Trigonal In2Ga5N7 from first principles

In2Ga5N7 was modelled from In2Ga5Sb7 (R3m; itself made from GaSb by substitution) by replacing Sb by N.

The geometry is from r2SCAN (our DFT code, 500 eV cutoff) under symmetry constraints. Values from the hybrid HSE06 (our DFT code) and PBEsol (our DFT code) follow a separate relaxation.

Computing times, on virtual CPUs of a shared AMD EPYC server
Method | k-points | One run
r2SCAN (our DFT code) | 8×8×8 | 2.5 min on 1 CPU
PBEsol (our DFT code) | 8×8×8 | 91 s on 1 CPU
HSE06 (our DFT code) | 5×5×5 | 56 s on 4 CPUs
HSEsol (our DFT code) | 5×5×5 | 52 s on 4 CPUs
One run is the wall time to compute the 14-atom cell from scratch, at fixed geometry with those k-points, plus any analysis of its bands, orbitals and charges, which differs between methods. Semilocal runs correct the energies, forces and stresses of HSE06 (our DFT code) and HSEsol (our DFT code) for a coarse k-mesh, and a single run's time leaves them out.

The HSE06 k-mesh is coarse, which can put its gap about 0.1 eV off.

The crystal is trigonal, R3m (No. 160, hexagonal axes), with a = 3.275 Å, c = 56.681 Å. Its sites are Ga 3a (0, 0, 0.0025), 3a (0, 0, 0.2905), 3a (0, 0, 0.1384), 3a (0, 0, 0.4265), 3a (0, 0, 0.7145); In 3a (0, 0, 0.5746), 3a (0, 0, 0.8545); N 3a (0, 0, 0.3249), 3a (0, 0, 0.6130), 3a (0, 0, 0.8922), 3a (0, 0, 0.1722), 3a (0, 0, 0.4607), 3a (0, 0, 0.7488), 3a (0, 0, 0.0368).

Property | Method and value
Band gap (eV) | r2SCAN gives 0.59, HSE06 gives 1.37, PBEsol gives 0.24
Formation energy (eV/atom) | r2SCAN gives −0.418, HSE06 gives −0.302, PBEsol gives −0.350
Volume per atom (Å³) | r2SCAN gives 12.54, HSE06 gives 12.50, PBEsol gives 12.51
Bulk modulus (GPa) | PBEsol gives 167

In r2SCAN the gap is direct; the valence edge is mainly N p; the conduction edge is mainly N s, Ga s and In s. mBJ in the program VASP has no result, as it failed a test of convergence. LMBJ in the program VASP has no result, as it failed a test of convergence.

At 0 K, r2SCAN finds no imaginary vibration at the zone centre.